Relaxed structures: Sc4Ga3Si

One point defect at a time was put into Sc4Ga3Si: Si vacancy; Sc vacancy (next to 3 Ga and 4 Si). The perfect cell has 32 atoms. Its lattice was held, and the atoms relaxed.

Sc4Ga3Si (Pmm2), relaxed in r2SCAN:
{"group": "Pmm2", "cell": {"a": 3.799, "b": 4.053, "c": 10.106}, "sites": [["Ga", "1a", 0, 0, 0.217], ["Ga", "1b", 0, 0.5, 0.7196], ["Ga", "1d", 0.5, 0.5, 0.5556], ["Sc", "1a", 0, 0, 0.4994], ["Sc", "1b", 0, 0.5, 0.9997], ["Sc", "1c", 0.5, 0, 0.7789], ["Sc", "1d", 0.5, 0.5, 0.2724], ["Si", "1c", 0.5, 0, 0.0578]]}

Sc4Ga3Si (Pmm2), relaxed in PBEsol:
{"group": "Pmm2", "cell": {"a": 3.769, "b": 4.0, "c": 10.059}, "sites": [["Ga", "1a", 0, 0, 0.7202], ["Ga", "1b", 0, 0.5, 0.2175], ["Ga", "1c", 0.5, 0, 0.5548], ["Sc", "1a", 0, 0, 0.9991], ["Sc", "1b", 0, 0.5, 0.4982], ["Sc", "1c", 0.5, 0, 0.273], ["Sc", "1d", 0.5, 0.5, 0.7802], ["Si", "1d", 0.5, 0.5, 0.0573]]}

Sc4Ga3Si (Pmm2), relaxed in r2SCAN+SOC:
{"group": "Pmm2", "cell": {"a": 3.797, "b": 4.055, "c": 10.106}, "sites": [["Ga", "1a", 0, 0, 0.7196], ["Ga", "1b", 0, 0.5, 0.2171], ["Ga", "1c", 0.5, 0, 0.5556], ["Sc", "1a", 0, 0, 0.9997], ["Sc", "1b", 0, 0.5, 0.4995], ["Sc", "1c", 0.5, 0, 0.2723], ["Sc", "1d", 0.5, 0.5, 0.7788], ["Si", "1d", 0.5, 0.5, 0.0577]]}

A neutral Si vacancy in Sc4Ga3Si (Pmm2), 32-atom cell, relaxed in r2SCAN:
{"group": "Fmm2", "cell": {"a": 8.106, "b": 15.195, "c": 20.213}, "sites": [["Ga", "8b", 0.25, 0.25, 0.0967], ["Ga", "8c", 0, 0.1194, 0.2714], ["Ga", "8c", 0, 0.1253, 0.7653], ["Ga", "8d", 0.2498, 0, 0.5968], ["Ga", "16e", 0.2484, 0.1244, 0.514], ["Sc", "4a", 0, 0, 0.4873], ["Sc", "4a", 0, 0, 0.9842], ["Sc", "8b", 0.25, 0.25, 0.2387], ["Sc", "8c", 0, 0.125, 0.1265], ["Sc", "8c", 0, 0.1256, 0.6252], ["Sc", "8c", 0, 0.2494, 0.9857], ["Sc", "8d", 0.2487, 0, 0.7374], ["Sc", "16e", 0.2416, 0.1295, 0.875], ["Si", "4a", 0, 0, 0.8462], ["Si", "8c", 0, 0.2475, 0.3459]]}

A neutral Si vacancy in Sc4Ga3Si (Pmm2), 32-atom cell, relaxed in PBEsol:
{"group": "Fmm2", "cell": {"a": 8.001, "b": 15.075, "c": 20.117}, "sites": [["Ga", "8b", 0.25, 0.25, 0.0972], ["Ga", "8c", 0, 0.1186, 0.2712], ["Ga", "8c", 0, 0.1255, 0.7653], ["Ga", "8d", 0.2494, 0, 0.5968], ["Ga", "16e", 0.2485, 0.1246, 0.5139], ["Sc", "4a", 0, 0, 0.4852], ["Sc", "4a", 0, 0, 0.9839], ["Sc", "8b", 0.25, 0.25, 0.2387], ["Sc", "8c", 0, 0.1246, 0.1273], ["Sc", "8c", 0, 0.1256, 0.6257], ["Sc", "8c", 0, 0.2495, 0.9849], ["Sc", "8d", 0.2471, 0, 0.7366], ["Sc", "16e", 0.2429, 0.1288, 0.8754], ["Si", "4a", 0, 0, 0.8465], ["Si", "8c", 0, 0.2476, 0.3464]]}

A neutral Si vacancy in Sc4Ga3Si (Pmm2), 32-atom cell, relaxed in r2SCAN+SOC:
{"group": "Fmm2", "cell": {"a": 8.109, "b": 15.189, "c": 20.212}, "sites": [["Ga", "8b", 0.25, 0.25, 0.0967], ["Ga", "8c", 0, 0.1193, 0.2715], ["Ga", "8c", 0, 0.1254, 0.7653], ["Ga", "8d", 0.2498, 0, 0.5968], ["Ga", "16e", 0.2484, 0.1244, 0.514], ["Sc", "4a", 0, 0, 0.4873], ["Sc", "4a", 0, 0, 0.9842], ["Sc", "8b", 0.25, 0.25, 0.2387], ["Sc", "8c", 0, 0.125, 0.1265], ["Sc", "8c", 0, 0.1257, 0.6252], ["Sc", "8c", 0, 0.2494, 0.9857], ["Sc", "8d", 0.2486, 0, 0.7374], ["Sc", "16e", 0.2414, 0.1295, 0.875], ["Si", "4a", 0, 0, 0.8463], ["Si", "8c", 0, 0.2475, 0.3459]]}

A neutral Sc vacancy (next to 3 Ga and 4 Si) in Sc4Ga3Si (Pmm2), 32-atom cell, relaxed in r2SCAN:
{"group": "Fmm2", "cell": {"a": 8.106, "b": 15.195, "c": 20.213}, "sites": [["Ga", "4a", 0, 0, 0.1443], ["Ga", "4a", 0, 0, 0.6381], ["Ga", "8b", 0.25, 0.25, 0.391], ["Ga", "8c", 0, 0.1255, 0.7214], ["Ga", "8c", 0, 0.1262, 0.2235], ["Ga", "8c", 0, 0.2494, 0.6398], ["Ga", "8d", 0.2483, 0, 0.3931], ["Sc", "4a", 0, 0, 0.4989], ["Sc", "8b", 0.25, 0.25, 0.2503], ["Sc", "8c", 0, 0.1228, 0.8652], ["Sc", "8c", 0, 0.126, 0.3641], ["Sc", "8c", 0, 0.247, 0.4996], ["Sc", "8d", 0.2455, 0, 0.7511], ["Sc", "16e", 0.2463, 0.1239, 0.1101], ["Si", "16e", 0.2489, 0.1259, 0.9697]]}

A neutral Sc vacancy (next to 3 Ga and 4 Si) in Sc4Ga3Si (Pmm2), 32-atom cell, relaxed in PBEsol:
{"group": "Fmm2", "cell": {"a": 8.001, "b": 15.075, "c": 20.117}, "sites": [["Ga", "4a", 0, 0, 0.1421], ["Ga", "4a", 0, 0, 0.6383], ["Ga", "8b", 0.25, 0.25, 0.3912], ["Ga", "8c", 0, 0.1255, 0.7221], ["Ga", "8c", 0, 0.1257, 0.2235], ["Ga", "8c", 0, 0.2494, 0.6397], ["Ga", "8d", 0.249, 0, 0.3926], ["Sc", "4a", 0, 0, 0.4993], ["Sc", "8b", 0.25, 0.25, 0.251], ["Sc", "8c", 0, 0.1237, 0.8643], ["Sc", "8c", 0, 0.1257, 0.3637], ["Sc", "8c", 0, 0.2465, 0.5002], ["Sc", "8d", 0.2464, 0, 0.7515], ["Sc", "16e", 0.247, 0.1244, 0.1096], ["Si", "16e", 0.2474, 0.1254, 0.9703]]}

A neutral Sc vacancy (next to 3 Ga and 4 Si) in Sc4Ga3Si (Pmm2), 32-atom cell, relaxed in r2SCAN+SOC:
{"group": "Fmm2", "cell": {"a": 8.109, "b": 15.189, "c": 20.212}, "sites": [["Ga", "4a", 0, 0, 0.1444], ["Ga", "4a", 0, 0, 0.6381], ["Ga", "8b", 0.25, 0.25, 0.391], ["Ga", "8c", 0, 0.1255, 0.7214], ["Ga", "8c", 0, 0.1263, 0.2236], ["Ga", "8c", 0, 0.2494, 0.6398], ["Ga", "8d", 0.2482, 0, 0.3931], ["Sc", "4a", 0, 0, 0.4989], ["Sc", "8b", 0.25, 0.25, 0.2503], ["Sc", "8c", 0, 0.1228, 0.8653], ["Sc", "8c", 0, 0.126, 0.3641], ["Sc", "8c", 0, 0.247, 0.4996], ["Sc", "8d", 0.2455, 0, 0.7511], ["Sc", "16e", 0.2463, 0.1239, 0.1101], ["Si", "16e", 0.2489, 0.1259, 0.9697]]}
